Relaxed structures: LuCrO4

In LuCrO4, the spins of the Cr atoms were started parallel, alternating in sign from one plane of Cr to the next, or absent. The atoms, the lattice and the sizes of the moments relaxed in each state.

LuCrO4 (I41/amd), spins ferromagnetic, relaxed in r2SCAN (VASP):
{"group": "I4_1/amd", "origin": 2, "cell": {"a": 7.029, "c": 6.192}, "sites": [["Cr", "4a", 0, 0.25, 0.875], ["Lu", "4b", 0, 0.25, 0.375], ["O", "16h", 0, 0.0636, 0.6987]]}

LuCrO4 (I41/amd), spins ferromagnetic, relaxed in PBEsol (VASP):
{"group": "I4_1/amd", "origin": 2, "cell": {"a": 6.997, "c": 6.141}, "sites": [["Cr", "4a", 0, 0.25, 0.875], ["Lu", "4b", 0, 0.25, 0.375], ["O", "16h", 0, 0.0641, 0.6984]]}

LuCrO4 (I41/amd), spins alternating (001) planes, relaxed in r2SCAN (VASP):
{"group": "I4_1/amd", "origin": 2, "cell": {"a": 7.038, "c": 6.187}, "sites": [["Cr", "4b", 0, 0.25, 0.375], ["Lu", "4a", 0, 0.25, 0.875], ["O", "16h", 0, 0.0637, 0.1986]]}

LuCrO4 (I41/amd), spins alternating (001) planes, relaxed in PBEsol (VASP):
{"group": "I4_1/amd", "origin": 2, "cell": {"a": 6.995, "c": 6.142}, "sites": [["Cr", "4b", 0, 0.25, 0.375], ["Lu", "4a", 0, 0.25, 0.875], ["O", "16h", 0, 0.0643, 0.1981]]}

LuCrO4 (I41/amd), no spin, relaxed in r2SCAN (VASP):
{"group": "I4_1/amd", "origin": 2, "cell": {"a": 7.02, "c": 6.19}, "sites": [["Cr", "4a", 0, 0.25, 0.875], ["Lu", "4b", 0, 0.25, 0.375], ["O", "16h", 0, 0.0644, 0.6981]]}

LuCrO4 (I41/amd), no spin, relaxed in PBEsol (VASP):
{"group": "I4_1/amd", "origin": 2, "cell": {"a": 6.994, "c": 6.135}, "sites": [["Cr", "4a", 0, 0.25, 0.875], ["Lu", "4b", 0, 0.25, 0.375], ["O", "16h", 0, 0.0645, 0.6982]]}
